Relaxed structures: HfPt2S2Se4

One point defect at a time was put into HfPt2S2Se4: S vacancy (next to 3 Hf); Se vacancy (site 3 of 4). The perfect cell has 36 atoms. Its lattice was held, and the atoms relaxed.

A neutral S vacancy (next to 3 Hf) in HfPt2S2Se4 (P3m1), 36-atom cell, relaxed in r2SCAN+D3(BJ):
{"group": "P3m1", "cell": {"a": 7.351, "c": 16.811}, "sites": [["Hf", "1c", "2/3", "1/3", 0.3431], ["Hf", "3d", 0.1671, 0.3341, 0.3437], ["Pt", "1c", "2/3", "1/3", 0.6648], ["Pt", "1c", "2/3", "1/3", 0.9917], ["Pt", "3d", 0.1665, 0.3331, 0.6665], ["Pt", "3d", 0.1667, 0.3333, 0.992], ["S", "1b", "1/3", "2/3", 0.5959], ["S", "3d", 0.0017, 0.5009, 0.4268], ["S", "3d", 0.33, 0.165, 0.595], ["Se", "1a", 0, 0, 0.0709], ["Se", "1a", 0, 0, 0.744], ["Se", "1b", "1/3", "2/3", 0.2469], ["Se", "1b", "1/3", "2/3", 0.9132], ["Se", "3d", 0.3327, 0.1664, 0.2491], ["Se", "3d", 0.333, 0.1665, 0.9132], ["Se", "3d", 0.5003, 0.0006, 0.0711], ["Se", "3d", 0.5007, 0.0014, 0.7432]]}

A neutral S vacancy (next to 3 Hf) in HfPt2S2Se4 (P3m1), 36-atom cell, relaxed in rVV10:
{"group": "P3m1", "cell": {"a": 7.496, "c": 16.648}, "sites": [["Hf", "1c", "2/3", "1/3", 0.3454], ["Hf", "3d", 0.1692, 0.3383, 0.3439], ["Pt", "1c", "2/3", "1/3", 0.6648], ["Pt", "1c", "2/3", "1/3", 0.9913], ["Pt", "3d", 0.1665, 0.333, 0.6666], ["Pt", "3d", 0.1666, 0.3333, 0.9915], ["S", "1b", "1/3", "2/3", 0.5941], ["S", "3d", 0.0016, 0.5008, 0.4284], ["S", "3d", 0.3294, 0.1647, 0.5929], ["Se", "1a", 0, 0, 0.0731], ["Se", "1a", 0, 0, 0.7466], ["Se", "1b", "1/3", "2/3", 0.245], ["Se", "1b", "1/3", "2/3", 0.9101], ["Se", "3d", 0.3307, 0.1653, 0.2481], ["Se", "3d", 0.3331, 0.1665, 0.9101], ["Se", "3d", 0.5003, 0.0006, 0.0733], ["Se", "3d", 0.5007, 0.0013, 0.7458]]}

A neutral Se vacancy (site 3 of 4) in HfPt2S2Se4 (P3m1), 36-atom cell, relaxed in r2SCAN+D3(BJ):
{"group": "P3m1", "cell": {"a": 7.351, "c": 16.811}, "sites": [["Hf", "1c", "2/3", "1/3", 0.3423], ["Hf", "3d", 0.1666, 0.3332, 0.343], ["Pt", "1c", "2/3", "1/3", 0.6728], ["Pt", "1c", "2/3", "1/3", 0.9873], ["Pt", "3d", 0.1667, 0.3333, 0.6714], ["Pt", "3d", 0.1684, 0.3368, 0.9852], ["S", "1a", 0, 0, 0.4262], ["S", "1b", "1/3", "2/3", 0.6002], ["S", "3d", 0.3349, 0.1674, 0.6012], ["S", "3d", 0.5004, 0.0008, 0.4254], ["Se", "1a", 0, 0, 0.7485], ["Se", "1b", "1/3", "2/3", 0.2472], ["Se", "1b", "1/3", "2/3", 0.9062], ["Se", "3d", 0.0011, 0.5005, 0.0665], ["Se", "3d", 0.0025, 0.5013, 0.7493], ["Se", "3d", 0.3298, 0.1649, 0.9108], ["Se", "3d", 0.3321, 0.1661, 0.2465]]}

A neutral Se vacancy (site 3 of 4) in HfPt2S2Se4 (P3m1), 36-atom cell, relaxed in rVV10:
{"group": "P3m1", "cell": {"a": 7.496, "c": 16.648}, "sites": [["Hf", "1c", "2/3", "1/3", 0.3429], ["Hf", "3d", 0.1665, 0.333, 0.3435], ["Pt", "1c", "2/3", "1/3", 0.6716], ["Pt", "1c", "2/3", "1/3", 0.9889], ["Pt", "3d", 0.1666, 0.3333, 0.6701], ["Pt", "3d", 0.1683, 0.3367, 0.9866], ["S", "1a", 0, 0, 0.4276], ["S", "1b", "1/3", "2/3", 0.597], ["S", "3d", 0.3347, 0.1674, 0.5981], ["S", "3d", 0.5004, 0.0009, 0.4265], ["Se", "1a", 0, 0, 0.7499], ["Se", "1b", "1/3", "2/3", 0.2454], ["Se", "1b", "1/3", "2/3", 0.9037], ["Se", "3d", 0.0016, 0.5008, 0.0704], ["Se", "3d", 0.0029, 0.5015, 0.7506], ["Se", "3d", 0.3296, 0.1648, 0.9099], ["Se", "3d", 0.332, 0.166, 0.2446]]}
